AgCuRu2 (Pmmm)

This crystal was derived from AgCuIn2 (P2/m; itself made from Ag by substitution) by replacing In by Ru.

Method
The geometry is from PBEsol (420 eV cutoff) under symmetry constraints. Values from r2SCAN follow a separate relaxation.

Computing times, on virtual CPUs of a shared Intel Xeon (Granite Rapids) server
Method | k-points | One run
PBEsol | 12×9×12 | 82 s on 1 CPU
r2SCAN | 12×9×12 | 1.7 min on 1 CPU
One run is the wall time to compute the 4-atom cell from scratch, at fixed geometry with those k-points, plus any analysis of its bands, orbitals and charges, which differs between methods.

The cell's proportions changed by 38% as it relaxed. The density of states is a broadened average over interpolated bands, and can be 20% or more from the value at the Fermi level itself. The Fermi velocity is from interpolated bands, which at times puts it 10 to 20% too low.

Structure
The crystal is orthorhombic (Pmmm). Its primitive cell in extended XYZ format, in Å:
4
Lattice="2.5823 0 -0.4377 0 4.1132 0 -1.7224 0 5.511" pbc="T T T"
Cu 1.291 2.057 -0.219
Ag -0.861 2.057 2.756
Ru 0.664 0 3.916
Ru 0.196 0 1.157

Stability
At 0 K, PBEsol finds no imaginary vibration at the zone centre. In PBEsol it is unstable against its elements.

Properties
Property | PBEsol | r2SCAN
Formation energy (eV/atom) | 0.543 | 0.547
Volume per atom (Å³) | 13.86 | 14.15
Density of states at E_F (states/eV per atom) | 1.26 | 1.15
Highest phonon at Γ (cm⁻¹) | 239 | n/a
Mean Fermi velocity (10⁵ m/s) | 3.3 | 3.5

It has no band gap in PBEsol, and the states at the Fermi level are mainly Ru d. The machine-learned potential SevenNet-0 has no result, as it relaxes the parent to another structure.